Relaxed structures: In2SnGeTe4

The amount of Bi in In2SnGeTe4 was varied, by putting it in place of one Te atom (next to 2 Ge, 3 In and 1 Sn) in cells of 48, 32 and 16 atoms. In each cell the atoms and the lattice relaxed.

In2SnGeTe4 (P2/m), relaxed in LDA (GPAW):
{"group": "P2/m", "cell": {"a": 7.36, "b": 4.298, "c": 7.446, "beta": 109.19}, "sites": [["Ge", "1g", 0.5, 0, 0.5], ["In", "1a", 0, 0, 0], ["In", "1f", 0, 0.5, 0.5], ["Sn", "1e", 0.5, 0.5, 0], ["Te", "2m", 0.252, 0, 0.7412], ["Te", "2n", 0.2585, 0.5, 0.2629]]}

In2SnGeTe4 (P2/m), relaxed in r2SCAN+SOC (our DFT code):
{"group": "P2/m", "cell": {"a": 7.563, "b": 4.4, "c": 7.603, "beta": 109.07}, "sites": [["Ge", "1g", 0.5, 0, 0.5], ["In", "1a", 0, 0, 0], ["In", "1f", 0, 0.5, 0.5], ["Sn", "1e", 0.5, 0.5, 0], ["Te", "2m", 0.2522, 0, 0.7414], ["Te", "2n", 0.2586, 0.5, 0.2633]]}

In2SnGeTe4 (P2/m), relaxed in HSE12s+SOC (our DFT code):
{"group": "P2/m", "cell": {"a": 7.53, "b": 4.39, "c": 7.579, "beta": 109.04}, "sites": [["Ge", "1g", 0.5, 0, 0.5], ["In", "1a", 0, 0, 0], ["In", "1f", 0, 0.5, 0.5], ["Sn", "1e", 0.5, 0.5, 0], ["Te", "2m", 0.2521, 0, 0.7404], ["Te", "2n", 0.2594, 0.5, 0.265]]}

In2SnGeTe4 (P2/m), relaxed in HSE06 (our DFT code):
{"group": "P2/m", "cell": {"a": 7.529, "b": 4.39, "c": 7.581, "beta": 108.99}, "sites": [["Ge", "1g", 0.5, 0, 0.5], ["In", "1a", 0, 0, 0], ["In", "1f", 0, 0.5, 0.5], ["Sn", "1e", 0.5, 0.5, 0], ["Te", "2m", 0.2521, 0, 0.7402], ["Te", "2n", 0.2598, 0.5, 0.2658]]}

In2SnGeTe4 (P2/m), relaxed in rev-vdW-DF2 (CP2K):
{"group": "P2/m", "cell": {"a": 7.67, "b": 4.452, "c": 7.705, "beta": 109.12}, "sites": [["Ge", "1g", 0.5, 0, 0.5], ["In", "1a", 0, 0, 0], ["In", "1f", 0, 0.5, 0.5], ["Sn", "1e", 0.5, 0.5, 0], ["Te", "2m", 0.2507, 0, 0.7404], ["Te", "2n", 0.2577, 0.5, 0.2634]]}

Bi substituting for Te (next to 2 Ge, 3 In and 1 Sn) in In2SnGeTe4 (P2/m), 4.17% Bi, relaxed in r2SCAN (our DFT code):
48
Lattice="7.593 8.7658 -0.0296 2.4923 -8.7552 -7.1718 -5.0928 8.7694 -7.1697" pbc="T T T"
Te -1.292 -2.185 -12.453
Te 2.427 4.398 -12.497
Te 2.422 8.76 -12.508
Bi -1.3 2.198 -12.445
Ge -0.032 0.037 -10.803
In 3.743 2.206 -10.77
Ge -0.037 4.405 -10.806
In 3.748 6.58 -10.776
Ge -0.054 8.734 -10.782
In 3.722 10.969 -10.784
Te 1.182 2.204 -9.056
Te 1.217 10.975 -9.063
Te 1.232 -2.249 -8.99
Te 5.054 0.006 -9.042
Te -2.543 4.405 -9.009
Te 5.058 4.387 -9.039
Te 1.191 6.624 -9.044
Te 5.051 8.765 -9.027
In 2.497 -8.732 -7.174
In 2.486 -4.405 -7.188
Sn 6.286 -2.176 -7.193
In 2.484 0.014 -7.197
Sn -1.304 2.196 -7.182
Sn 6.291 2.2 -7.191
In 2.489 4.379 -7.197
Sn -1.304 6.574 -7.179
Sn 6.281 6.585 -7.196
In 2.5 8.768 -7.21
Sn -1.305 10.965 -7.186
In 2.505 13.165 -7.198
Te 3.811 -2.185 -5.291
Te -0.069 0.004 -5.319
Te 3.816 2.216 -5.298
Te -0.065 4.399 -5.318
Te 7.526 4.401 -5.346
Te 3.801 6.572 -5.309
Te -0.061 8.775 -5.313
Te 3.8 10.949 -5.314
Ge 5.003 4.37 -3.652
In 1.243 -2.185 -3.588
In 1.243 2.193 -3.601
In 1.245 6.58 -3.599
Ge 5.042 8.765 -3.614
Ge 5.038 13.14 -3.634
Te 2.567 0.009 -1.867
Te 2.58 4.383 -1.888
Te 6.322 6.631 -1.852
Te 6.284 10.952 -1.919

Bi substituting for Te (next to 2 Ge, 3 In and 1 Sn) in In2SnGeTe4 (P2/m), 4.17% Bi, relaxed in PBEsol (our DFT code):
48
Lattice="7.4996 8.6782 -0.0445 2.4647 -8.6579 -7.0923 -5.0075 8.6747 -7.0836" pbc="T T T"
Te 2.414 4.357 -12.369
Te 2.413 8.676 -12.378
Te -1.252 -2.158 -12.311
Bi -1.252 2.174 -12.294
In 3.709 2.189 -10.658
In 3.716 6.514 -10.665
In 3.694 10.856 -10.673
Ge -0.017 -0.002 -10.641
Ge -0.016 4.373 -10.648
Te 5.003 0.014 -8.956
Te 1.174 2.185 -8.965
Te 5.015 4.347 -8.953
Te 1.189 6.546 -8.956
Te 5.018 8.677 -8.955
Te 1.21 10.861 -8.977
Te 1.214 -2.206 -8.908
Te -2.481 4.353 -8.92
In 2.472 -8.633 -7.089
In 2.48 -4.357 -7.098
Sn 6.209 -2.151 -7.122
In 2.473 0.028 -7.106
Sn -1.276 2.176 -7.097
Sn 6.224 2.184 -7.122
In 2.472 4.339 -7.119
Sn -1.273 6.508 -7.096
Sn 6.212 6.522 -7.128
In 2.486 8.676 -7.122
Sn -1.269 10.849 -7.107
In 2.492 13.025 -7.119
Te -0.066 0.006 -5.262
Te -0.056 4.351 -5.258
Te 7.429 4.363 -5.3
Te 3.771 6.505 -5.256
Te -0.049 8.681 -5.266
Te 3.772 10.838 -5.265
Te 3.767 -2.15 -5.244
Te 3.782 2.19 -5.242
In 1.233 -2.159 -3.552
Ge 4.973 -0.006 -3.587
In 1.237 2.172 -3.563
Ge 4.978 4.353 -3.593
In 1.241 6.515 -3.566
Ge 4.989 8.678 -3.584
Ge 4.99 13.004 -3.601
Te 2.542 0.007 -1.855
Te 2.552 4.343 -1.875
Te 6.229 6.551 -1.866
Te 6.202 10.842 -1.921

Bi substituting for Te (next to 2 Ge, 3 In and 1 Sn) in In2SnGeTe4 (P2/m), 4.17% Bi, relaxed in HSE06 (our DFT code):
48
Lattice="7.5756 8.7367 -0.0326 2.4882 -8.725 -7.1536 -5.0817 8.7432 -7.1556" pbc="T T T"
Te 2.414 4.384 -12.462
Te 2.413 8.731 -12.477
Te -1.289 -2.173 -12.42
Bi -1.297 2.19 -12.411
Ge -0.019 0.022 -10.769
Ge -0.026 4.412 -10.769
In 3.741 6.558 -10.755
Ge -0.051 8.708 -10.759
In 3.711 10.936 -10.767
In 3.734 2.2 -10.745
Te 1.165 2.204 -9.057
Te 1.209 10.94 -9.058
Te 1.229 -2.243 -8.979
Te 5.052 0.007 -9.033
Te -2.537 4.397 -8.999
Te 5.056 4.372 -9.029
Te 1.176 6.603 -9.042
Te 5.042 8.735 -9.016
In 2.484 -4.4 -7.167
Sn 6.268 -2.166 -7.177
In 2.478 0.022 -7.181
Sn -1.304 2.19 -7.169
Sn 6.276 2.194 -7.178
In 2.484 4.361 -7.184
Sn -1.306 6.552 -7.163
Sn 6.263 6.566 -7.183
In 2.497 8.739 -7.196
Sn -1.3 10.932 -7.174
In 2.501 13.12 -7.183
In 2.499 -8.696 -7.149
Te 3.805 -2.176 -5.273
Te -0.077 0.007 -5.299
Te 3.82 2.218 -5.27
Te -0.072 4.391 -5.298
Te 7.513 4.393 -5.333
Te 3.802 6.553 -5.285
Te -0.068 8.749 -5.294
Te 3.794 10.911 -5.293
In 1.24 -2.175 -3.581
In 1.237 2.188 -3.598
Ge 4.989 4.354 -3.644
In 1.241 6.562 -3.596
Ge 5.029 8.727 -3.61
Ge 5.029 13.09 -3.628
Te 2.56 0.013 -1.875
Te 2.578 4.37 -1.9
Te 6.27 10.924 -1.927
Te 6.314 6.625 -1.848

Bi substituting for Te (next to 2 Ge, 3 In and 1 Sn) in In2SnGeTe4 (P2/m), 4.17% Bi, relaxed in rev-vdW-DF2 (CP2K):
48
Lattice="7.7018 8.8854 -0.03 2.5303 -8.8766 -7.2678 -5.1639 8.8875 -7.2591" pbc="T T T"
Te 2.474 4.455 -12.662
Te 2.469 8.879 -12.669
Te -1.313 -2.217 -12.619
Bi -1.319 2.214 -12.6
Ge -0.026 -0.016 -10.903
In 3.794 2.235 -10.915
Ge -0.025 4.478 -10.905
In 3.806 6.668 -10.922
In 3.769 11.115 -10.929
Te 5.118 0.009 -9.17
Te 1.205 2.233 -9.179
Te 5.128 4.446 -9.169
Te 1.215 6.697 -9.172
Te 5.126 8.882 -9.165
Te 1.242 11.12 -9.186
Te 1.259 -2.278 -9.114
Te -2.581 4.457 -9.14
In 2.533 -8.848 -7.269
In 2.544 -4.473 -7.262
Sn 6.37 -2.209 -7.289
In 2.532 0.02 -7.275
Sn -1.322 2.225 -7.271
Sn 6.382 2.231 -7.287
In 2.526 4.441 -7.292
Sn -1.325 6.664 -7.272
Sn 6.367 6.675 -7.292
In 2.535 8.88 -7.297
Sn -1.319 11.111 -7.277
In 2.544 13.33 -7.282
Te 3.851 -2.207 -5.37
Te -0.063 0.002 -5.385
Te 3.867 2.246 -5.361
Te -0.057 4.456 -5.385
Te 7.641 4.464 -5.412
Te 3.856 6.66 -5.375
Te -0.05 8.889 -5.385
Te 3.848 11.095 -5.383
Ge 5.101 -0.014 -3.674
Ge 5.091 4.447 -3.684
Ge 5.118 8.887 -3.656
Ge 5.108 13.315 -3.68
In 1.261 -2.217 -3.632
In 1.255 2.224 -3.647
In 1.267 6.67 -3.649
Te 2.596 0.01 -1.901
Te 2.607 4.448 -1.917
Te 6.417 6.719 -1.88
Te 6.379 11.105 -1.945

Bi substituting for Te (next to 2 Ge, 3 In and 1 Sn) in In2SnGeTe4 (P2/m), 6.25% Bi, relaxed in r2SCAN (our DFT code):
32
Lattice="0 -8.7751 0 5.1007 4.3875 7.1814 -10.0527 0 7.192" pbc="T T T"
Bi 1.315 -6.581 1.913
Te -2.56 -4.374 1.865
Te 1.335 -2.194 1.939
Te -2.56 -0.013 1.865
In -1.256 -6.581 3.59
In -1.251 -2.194 3.599
Te -3.762 -6.581 5.292
Te 0.084 -4.379 5.346
Te -3.793 -2.194 5.313
Te 0.084 -0.008 5.346
Sn -6.27 -6.581 7.185
In -2.473 -4.382 7.18
Sn -6.266 -2.194 7.169
Sn 1.302 -2.194 7.185
In -2.473 -0.006 7.18
Sn 1.307 2.194 7.181
Te -5.024 -4.393 9.041
Te -5.024 0.006 9.041
Te -1.159 -2.194 9.067
Te -1.182 2.194 9.073
Ge -7.544 -4.35 10.709
Ge -7.544 -0.038 10.709
In -3.712 -2.194 10.762
Ge 0.081 0.014 10.758
In -3.73 2.194 10.78
Ge 0.081 4.373 10.758
Te -2.403 -4.393 12.52
Te -6.227 -2.194 12.531
Te -2.403 0.006 12.52
Te -6.172 2.194 12.624
In -4.969 -4.326 14.34
In -4.969 -0.061 14.34

Bi substituting for Te (next to 2 Ge, 3 In and 1 Sn) in In2SnGeTe4 (P2/m), 6.25% Bi, relaxed in PBEsol (our DFT code):
32
Lattice="0 -8.6786 0 5.0238 4.3393 7.0906 -9.9323 0 7.1232" pbc="T T T"
Te -2.537 -4.324 1.838
Te -2.537 -0.015 1.838
Bi 1.302 -6.509 1.894
Te 1.309 -2.17 1.894
In -1.25 -6.509 3.551
In -1.236 -2.17 3.553
Te -3.738 -6.509 5.231
Te -3.757 -2.17 5.245
Te 0.078 -4.331 5.271
Te 0.078 -0.008 5.271
In -9.929 -8.639 7.126
Sn -6.2 -6.509 7.105
In -9.929 -4.379 7.126
In -2.451 -4.332 7.1
Sn -6.201 -2.17 7.105
Sn 1.277 -2.17 7.101
In -2.451 -0.008 7.1
Sn 1.269 2.17 7.096
Te -4.978 -4.341 8.939
Te -4.978 0.002 8.939
Te -1.152 -2.17 8.967
Te -1.175 2.17 8.966
In -3.68 -2.17 10.643
Ge 0.054 0.014 10.637
Ge 0.054 4.325 10.637
Ge -7.425 -4.315 10.651
Ge -7.425 -0.024 10.651
In -3.698 2.17 10.653
Te -2.385 -4.346 12.363
Te -6.177 -2.17 12.378
Te -2.385 0.007 12.363
Te -6.149 2.17 12.436

Bi substituting for Te (next to 2 Ge, 3 In and 1 Sn) in In2SnGeTe4 (P2/m), 6.25% Bi, relaxed in HSE06 (our DFT code):
32
Lattice="0 -8.7489 0 5.0886 4.3744 7.1673 -10.0216 0 7.1728" pbc="T T T"
Bi 1.32 -6.562 1.923
Te -2.554 -4.359 1.863
Te 1.333 -2.187 1.95
Te -2.554 -0.016 1.863
In -1.254 -6.562 3.574
In -1.25 -2.187 3.59
Te -3.755 -6.562 5.266
Te 0.091 -4.365 5.329
Te -3.788 -2.187 5.291
Te 0.091 -0.01 5.329
Sn -6.25 -2.187 7.147
Sn -6.248 -6.562 7.16
In -2.465 -4.367 7.159
Sn 1.295 -2.187 7.169
In -2.465 -0.007 7.159
Sn 1.301 2.187 7.164
Te -5.013 -4.383 9.025
Te -5.013 0.008 9.025
Te -1.143 -2.187 9.057
Te -1.173 2.187 9.066
Ge -7.511 -4.328 10.698
In -3.696 -2.187 10.725
Ge -7.511 -0.047 10.698
Ge 0.082 0.014 10.732
In -3.721 2.187 10.75
Ge 0.082 4.36 10.732
Te -2.392 -4.383 12.483
Te -6.206 -2.187 12.488
Te -2.392 0.009 12.483
Te -6.145 2.187 12.595
In -4.946 -4.303 14.313
In -4.946 -0.071 14.313

Bi substituting for Te (next to 2 Ge, 3 In and 1 Sn) in In2SnGeTe4 (P2/m), 6.25% Bi, relaxed in rev-vdW-DF2 (CP2K):
32
Lattice="0 -8.8913 0 5.1721 4.4456 7.2662 -10.2098 0 7.2884" pbc="T T T"
Bi 1.331 -6.668 1.941
Te -2.594 -4.43 1.886
Te -2.594 -0.016 1.886
Te 1.341 -2.223 1.954
In -1.282 -6.668 3.635
In -1.277 -2.223 3.643
Te -3.822 -6.668 5.352
Te 0.071 -4.436 5.396
Te -3.853 -2.223 5.374
Te 0.071 -0.009 5.396
Sn -6.366 -6.668 7.274
In -2.518 -4.438 7.27
Sn -6.372 -2.223 7.269
Sn 1.312 -2.223 7.276
In -2.518 -0.008 7.27
Sn 1.313 2.223 7.266
Te -5.1 -4.451 9.159
Te -1.192 -2.223 9.176
Te -5.1 0.006 9.159
Te -1.215 2.223 9.176
Ge -7.642 -4.398 10.888
In -3.772 -2.223 10.897
Ge -7.642 -0.047 10.888
Ge 0.064 0.018 10.892
In -3.79 2.223 10.909
Ge 0.064 4.428 10.892
Te -2.455 -4.453 12.66
Te -6.329 -2.223 12.68
Te -2.455 0.007 12.66
Te -6.275 2.223 12.767
In -5.041 -4.394 14.547
In -5.041 -0.051 14.547

Bi substituting for Te (next to 2 Ge, 3 In and 1 Sn) in In2SnGeTe4 (P2/m), 12.5% Bi, relaxed in r2SCAN (our DFT code):
16
Lattice="-7.5914 4.377 0.0014 -7.5914 -4.377 0.0014 5.1142 0 7.1758" pbc="T T T"
Te -10.153 -0.006 1.849
Te -2.561 0.006 1.847
Bi -6.295 -2.188 1.937
Te -6.253 2.188 1.896
Ge -12.644 0.008 3.537
Ge -5.053 -0.008 3.536
In -8.831 2.188 3.57
In -1.29 2.188 3.575
Te -3.776 -2.188 5.309
Te -7.5 0.014 5.326
Te 0.091 -0.014 5.324
Te -3.691 2.188 5.423
In -2.477 -4.337 7.164
Sn -6.269 -2.188 7.157
Sn 1.267 -2.188 7.171
In -2.477 -0.04 7.164

Bi substituting for Te (next to 2 Ge, 3 In and 1 Sn) in In2SnGeTe4 (P2/m), 12.5% Bi, relaxed in PBEsol (our DFT code):
16
Lattice="-7.5053 4.3318 0.0281 -7.5053 -4.3318 0.0281 5.031 0 7.0615" pbc="T T T"
In -7.488 -4.299 0.029
Sn -3.817 -2.166 0.022
In -7.488 -0.033 0.029
Te -2.546 0.002 1.824
Bi -6.234 -2.166 1.937
Te -10.051 -0.002 1.852
Te -6.188 2.166 1.877
Ge -4.982 0.001 3.537
In -8.739 2.166 3.547
In -1.296 2.166 3.545
Ge -12.487 -0.001 3.565
Te -3.763 -2.166 5.23
Te 0.073 -0.007 5.233
Te -7.432 0.007 5.261
Te -3.711 2.166 5.339
Sn -6.224 -2.166 7.081

Bi substituting for Te (next to 2 Ge, 3 In and 1 Sn) in In2SnGeTe4 (P2/m), 12.5% Bi, relaxed in LDA (GPAW):
16
Lattice="-7.4152 4.2827 0.0325 -7.4152 -4.2827 0.0325 4.9661 0 6.9763" pbc="T T T"
Sn -3.759 -2.141 0.028
Te -9.922 0 1.841
Te -2.507 0 1.808
Bi -6.167 -2.141 1.892
Te -6.121 2.141 1.858
Ge -4.931 -4.273 3.497
Ge -4.931 -0.009 3.497
In -8.635 2.141 3.52
In -1.27 2.141 3.508
Te -3.716 -2.141 5.181
Te -7.351 0.005 5.211
Te 0.064 -0.005 5.178
Te -3.671 2.141 5.265
In -2.439 -4.263 7.006
Sn -6.153 -2.141 7.01
In -2.439 -0.02 7.006

Bi substituting for Te (next to 2 Ge, 3 In and 1 Sn) in In2SnGeTe4 (P2/m), 12.5% Bi, relaxed in r2SCAN+SOC (our DFT code):
16
Lattice="-7.6096 4.3818 0.0013 -7.6096 -4.3818 0.0013 5.1266 0 7.1859" pbc="T T T"
Bi -6.294 -2.191 1.945
Te -10.178 -0.004 1.852
Te -2.568 0.004 1.851
Te -6.26 2.191 1.911
Ge -5.067 0.019 3.551
In -8.857 2.191 3.576
In -1.293 2.191 3.575
Ge -5.067 4.363 3.551
Te -3.787 -2.191 5.316
Te -7.512 0.014 5.33
Te 0.098 -0.014 5.329
Te -3.711 2.191 5.419
In -2.493 -4.335 7.168
Sn -6.283 -2.191 7.167
Sn 1.28 -2.191 7.171
In -2.493 -0.047 7.168

Bi substituting for Te (next to 2 Ge, 3 In and 1 Sn) in In2SnGeTe4 (P2/m), 12.5% Bi, relaxed in HSE12s+SOC (our DFT code):
16
Lattice="-7.5767 4.3649 -0.0012 -7.5767 -4.3649 -0.0012 5.1069 0 7.1813" pbc="T T T"
Te -10.141 -0.007 1.858
Te -2.565 0.007 1.86
Te -6.227 2.182 1.921
Bi -6.263 -2.182 1.97
Ge -5.029 0.039 3.543
Ge -5.029 4.326 3.543
In -8.82 2.182 3.559
In -1.299 2.182 3.557
Te -3.772 -2.182 5.305
Te -7.48 0.018 5.323
Te 0.097 -0.018 5.325
Te -3.691 2.182 5.42
Sn -6.257 -2.182 7.147
In -2.474 -4.299 7.155
Sn 1.265 -2.182 7.15
In -2.474 -0.066 7.155

Bi substituting for Te (next to 2 Ge, 3 In and 1 Sn) in In2SnGeTe4 (P2/m), 12.5% Bi, relaxed in HSE06 (our DFT code):
16
Lattice="-7.5566 4.3621 0.0006 -7.5566 -4.3621 0.0006 5.0916 0 7.1824" pbc="T T T"
Te -10.117 -0.01 1.859
Te -2.56 0.01 1.859
Te -6.221 2.181 1.907
Bi -6.26 -2.181 1.979
Ge -12.568 -0.017 3.539
Ge -5.012 0.017 3.539
In -8.794 2.181 3.558
In -1.302 2.181 3.558
Te -3.764 -2.181 5.302
Te -7.466 0.02 5.326
Te 0.09 -0.02 5.325
Te -3.668 2.181 5.44
Sn -6.244 -2.181 7.148
In -2.453 -4.296 7.167
Sn 1.245 -2.181 7.16
In -2.453 -0.066 7.167

Bi substituting for Te (next to 2 Ge, 3 In and 1 Sn) in In2SnGeTe4 (P2/m), 12.5% Bi, relaxed in rev-vdW-DF2 (CP2K):
16
Lattice="-7.7027 4.4405 0.019 -7.7027 -4.4405 0.019 5.1727 0 7.259" pbc="T T T"
Sn -3.929 -2.22 0.014
Te -10.302 -0.004 1.897
Te -2.6 0.004 1.878
Te -6.356 2.22 1.922
Bi -6.406 -2.22 1.99
Ge -12.815 -0.01 3.634
Ge -5.112 0.01 3.615
In -8.963 2.22 3.625
In -1.334 2.22 3.632
Te -3.837 -2.22 5.376
Te -7.634 0.009 5.395
Te 0.069 -0.009 5.376
Te -3.77 2.22 5.5
In -2.513 -4.394 7.272
Sn -6.376 -2.22 7.256
In -2.513 -0.047 7.272
